Relaxed structures: Ti2Zn

Films of Ti2Zn with (001) faces were cut to different thicknesses. Each has the bulk's composition, and bare surfaces. The in-plane lattice was held at the bulk's, and all atoms relaxed.

Ti2Zn (I4/mmm), relaxed in PBE (CP2K):
{"group": "I4/mmm", "cell": {"a": 3.012, "c": 10.883}, "sites": [["Ti", "4e", 0, 0, 0.3356], ["Zn", "2a", 0, 0, 0]]}

The (001) surface of Ti2Zn (I4/mmm), 5.4 Å film, relaxed in PBEsol (GPAW):
3
Lattice="2.9635 0 0 0 2.9635 0 0 0 16.5065" pbc="T T F"
Ti 0 0 6.57
Zn 1.482 1.482 8.253
Ti 0 0 9.937

The (001) surface of Ti2Zn (I4/mmm), 5.4 Å film, relaxed in PBE (CP2K):
3
Lattice="3.0133 0 0 0 3.0133 0 0 0 16.5065" pbc="T T F"
Ti 0 0 6.547
Zn 1.507 1.507 8.253
Ti 0 0 9.96

The (001) surface of Ti2Zn (I4/mmm), 10.7 Å film, relaxed in PBEsol (GPAW):
6
Lattice="2.9635 0 0 0 2.9635 0 0 0 21.8582" pbc="T T F"
Ti 0 0 6.576
Zn 1.482 1.482 8.238
Ti 0 0 10.029
Ti 1.482 1.482 11.829
Zn 0 0 13.62
Ti 1.482 1.482 15.282

The (001) surface of Ti2Zn (I4/mmm), 10.7 Å film, relaxed in PBE (CP2K):
6
Lattice="3.0133 0 0 0 3.0133 0 0 0 21.8582" pbc="T T F"
Ti 0 0 6.514
Zn 1.507 1.507 8.199
Ti 0 0 10.023
Ti 1.507 1.507 11.835
Zn 0 0 13.659
Ti 1.507 1.507 15.344

The (001) surface of Ti2Zn (I4/mmm), 21.4 Å film, relaxed in PBEsol (GPAW):
12
Lattice="2.9635 0 0 0 2.9635 0 0 0 32.5614" pbc="T T F"
Ti 0 0 6.555
Zn 1.482 1.482 8.217
Ti 0 0 9.996
Ti 1.482 1.482 11.821
Zn 0 0 13.593
Ti 1.482 1.482 15.351
Ti 0 0 17.21
Zn 1.482 1.482 18.969
Ti 0 0 20.741
Ti 1.482 1.482 22.566
Zn 0 0 24.345
Ti 1.482 1.482 26.007

The (001) surface of Ti2Zn (I4/mmm), 21.4 Å film, relaxed in PBE (CP2K):
12
Lattice="3.0133 0 0 0 3.0133 0 0 0 32.5614" pbc="T T F"
Ti 0 0 6.407
Zn 1.507 1.507 8.093
Ti 0 0 9.912
Ti 1.507 1.507 11.752
Zn 0 0 13.561
Ti 1.507 1.507 15.347
Ti 0 0 17.214
Zn 1.507 1.507 19.001
Ti 0 0 20.81
Ti 1.507 1.507 22.649
Zn 0 0 24.468
Ti 1.507 1.507 26.155
